Computed properties of TaNiAl2 (I-4m2)

The starting structure is that of TaAl3 (I4/mmm), with 1/3 of the Al replaced by Ni in one ordered arrangement.

PBEsol: plane-wave DFT (Quantum ESPRESSO), gave the structure
MACE-MPA-0: machine-learned potential, relaxed for itself

Computing times, on virtual CPUs of a shared server
Method | k-points | One run
PBEsol (Quantum ESPRESSO) | 12×12×12 | 2.3 min on 6 CPUs
SCAN (GPAW) | 12×12×12 | not given
MACE-MPA-0 | n/a | under 1 s on 1 CPU
One run is the wall time to compute the 4-atom cell from scratch, at fixed geometry with those k-points, plus any analysis of its bands, orbitals and charges, which differs between methods.

The density of states is a broadened average over interpolated bands, and can be 20% or more from the value at the Fermi level itself. The properties listed below are for a state with no moment on Ni. The Fermi velocity is from interpolated bands, which at times puts it 10 to 20% too low.

data_TaNiAl2
_symmetry_space_group_name_H-M 'I-4m2'
_symmetry_Int_Tables_number 119
_cell_length_a 3.773
_cell_length_b 3.773
_cell_length_c 8.068
_cell_angle_alpha 90
_cell_angle_beta 90
_cell_angle_gamma 90
loop_
_atom_site_label
_atom_site_fract_x
_atom_site_fract_y
_atom_site_fract_z
Al1 0 0 0.5
Al2 0 0.5 0.25
Ni1 0.5 0 0.25
Ta1 0 0 0

At 0 K, MACE-MPA-0 finds it unstable, with imaginary vibration in a supercell of 32 atoms (down to 64i cm⁻¹).

Property | PBEsol | MACE-MPA-0
Formation energy (eV/atom) | −0.207 | −0.235
Volume per atom (Å³) | 14.36 | 14.76
Bulk modulus (GPa) | n/a | 156
Density of states at E_F (states/eV per atom) | 0.74 | n/a
Mean Fermi velocity (10⁵ m/s) | 3.4 | n/a

It has no band gap in PBEsol, and the states at the Fermi level are mainly Ta d and Ni d.